Relaxed structures: Y6ZnSe5

One point defect at a time was put into Y6ZnSe5: Se vacancy (site 3 of 3); Zn interstitial. The perfect cell has 36 atoms. Its lattice was held, and the atoms relaxed.

A neutral Se vacancy (site 3 of 3) in Y6ZnSe5 (C2/m), 36-atom cell, relaxed in r2SCAN:
35
Lattice="-1.1916 -6.14 -6.6859 -1.1916 6.14 -6.6859 9.4646 0 -6.6828" pbc="T T T"
Y 4.796 -0.001 -18.419
Y 7.141 -4.153 -14.987
Y 3.587 -1.972 -14.992
Y 7.013 -0.008 -14.993
Y 3.573 1.981 -14.99
Se 1.163 -2.02 -13.39
Zn -2.36 -0.014 -13.369
Zn 4.721 0.008 -13.37
Se 1.175 2.037 -13.369
Se 8.267 2.037 -13.37
Y 5.855 -1.972 -11.748
Y 2.429 -0.008 -11.746
Y 5.869 1.981 -11.75
Se 3.553 -6.133 -10.035
Se 7.095 -4.03 -10.028
Se 3.525 -2.11 -10.018
Se -0.011 -0.015 -10.028
Se 7.08 0.007 -10.018
Se 3.539 2.11 -10.025
Se -0.011 4.022 -10.028
Se 7.108 4.03 -10.035
Y 1.196 -2.017 -8.31
Y 8.321 -1.971 -8.311
Y 4.646 -0.001 -8.32
Y 1.205 1.986 -8.301
Se -1.186 -2.02 -6.666
Se 5.913 -2.033 -6.684
Zn 2.337 -0.014 -6.687
Se 5.913 2.036 -6.684
Y -0.036 -4.154 -5.07
Y 3.504 -1.971 -5.056
Y 3.493 1.987 -5.067
Y -0.028 4.123 -5.061
Y 0.073 0.02 -5.019
Y 2.287 0.02 -1.665

A neutral Se vacancy (site 3 of 3) in Y6ZnSe5 (C2/m), 36-atom cell, relaxed in PBEsol:
35
Lattice="-1.1729 -6.0529 -6.589 -1.1729 6.0529 -6.589 9.3296 0 -6.5883" pbc="T T T"
Y 4.694 -0.005 -18.128
Y 7.013 -4.061 -14.783
Y 3.516 -1.979 -14.803
Y 6.957 -0.01 -14.802
Y 3.5 1.992 -14.797
Se 1.147 -1.991 -13.2
Zn -2.319 -0.017 -13.17
Zn 4.656 0.008 -13.178
Se 1.157 2.007 -13.175
Se 8.155 2.007 -13.18
Y 5.796 -1.979 -11.552
Y 2.355 -0.01 -11.553
Y 5.812 1.991 -11.558
Se 3.499 -6.045 -9.894
Se 6.994 -3.991 -9.879
Se 3.476 -2.064 -9.878
Se -0.009 -0.017 -9.883
Se 6.985 0.008 -9.872
Se 3.491 2.062 -9.887
Se -0.009 3.994 -9.883
Se 7.009 3.989 -9.888
Y 1.164 -2.024 -8.212
Y 8.184 -1.978 -8.213
Y 4.617 -0.005 -8.227
Y 1.172 1.992 -8.209
Se -1.165 -1.991 -6.567
Se 5.829 -2.004 -6.589
Zn 2.301 -0.017 -6.597
Se 5.829 2.007 -6.589
Y -0.017 -4.061 -4.969
Y 3.474 -1.978 -4.964
Y 3.471 1.992 -4.984
Y -0.009 4.029 -4.966
Y 0.035 0.017 -4.935
Y 2.293 0.017 -1.654

A neutral Zn interstitial in Y6ZnSe5 (C2/m), 36-atom cell, relaxed in r2SCAN:
37
Lattice="-1.1916 -6.14 -6.6859 -1.1916 6.14 -6.6859 9.4646 0 -6.6828" pbc="T T T"
Y 3.664 -1.843 -15.027
Y 6.99 0.031 -15.042
Y 3.571 2.007 -15.006
Se 4.767 -4.089 -13.383
Se 8.261 -2.008 -13.416
Zn 4.722 0.045 -13.361
Se 8.171 2.046 -13.366
Se 4.736 4.067 -13.343
Y 5.868 -1.964 -11.79
Y 2.421 0.018 -11.784
Y 5.854 1.994 -11.742
Y 2.303 -4.155 -11.569
Se -0.068 -4.012 -10.053
Se 7.067 -4.027 -10.063
Se 3.528 -2.099 -10.054
Se -0.067 -0.037 -10.12
Se 7.122 0.011 -10.079
Se 3.491 2.14 -10.098
Se 7.105 4.047 -10.059
Y 0.843 2.01 -8.454
Y 1.181 -1.975 -8.353
Y 4.804 -0.203 -8.395
Y 8.291 -1.977 -8.349
Y 8.312 1.989 -8.32
Zn 3.402 1.957 -7.583
Se 2.336 -4.082 -6.725
Zn 2.327 0.022 -6.749
Zn 9.439 -0.001 -6.728
Se 2.316 4.153 -6.742
Y -0.083 -4.149 -5.119
Y 3.478 -1.947 -5.122
Y 0.04 0.037 -5.109
Y 7.163 0.013 -5.092
Y -0.08 4.155 -5.131
Se 1.121 -2.041 -3.449
Se 4.726 -0.005 -3.348
Y 2.246 0.024 -1.671

A neutral Zn interstitial in Y6ZnSe5 (C2/m), 36-atom cell, relaxed in PBEsol:
37
Lattice="-1.1729 -6.0529 -6.589 -1.1729 6.0529 -6.589 9.3296 0 -6.5883" pbc="T T T"
Y 6.929 0.031 -14.851
Y 3.61 -1.823 -14.847
Y 3.502 2.013 -14.814
Se 4.676 -4.029 -13.194
Se 8.135 -1.979 -13.226
Zn 4.66 0.053 -13.165
Se 8.06 2.017 -13.185
Se 4.672 4.003 -13.146
Y 5.798 -1.965 -11.594
Y 2.35 0.018 -11.591
Y 5.799 1.995 -11.548
Y 2.27 -4.068 -11.37
Se -0.065 -0.034 -9.978
Se -0.082 -3.974 -9.904
Se 6.965 -3.986 -9.924
Se 3.474 -2.045 -9.906
Se 7.03 0.009 -9.939
Se 3.462 2.089 -9.941
Se 7.015 4.01 -9.926
Y 1.14 -1.983 -8.252
Y 8.151 -1.984 -8.254
Y 4.771 -0.201 -8.29
Y 0.849 2.006 -8.348
Y 8.165 1.995 -8.227
Zn 3.377 1.93 -7.452
Se 2.292 4.093 -6.65
Se 2.303 -4.028 -6.626
Zn 2.292 0.002 -6.644
Zn 9.302 0.001 -6.636
Y -0.064 -4.052 -5.026
Y 3.444 -1.96 -5.02
Y 0.004 0.034 -5.024
Y 7.02 0.011 -4.998
Y -0.055 4.061 -5.041
Se 1.102 -1.993 -3.396
Se 4.658 -0.001 -3.305
Y 2.252 0.028 -1.675
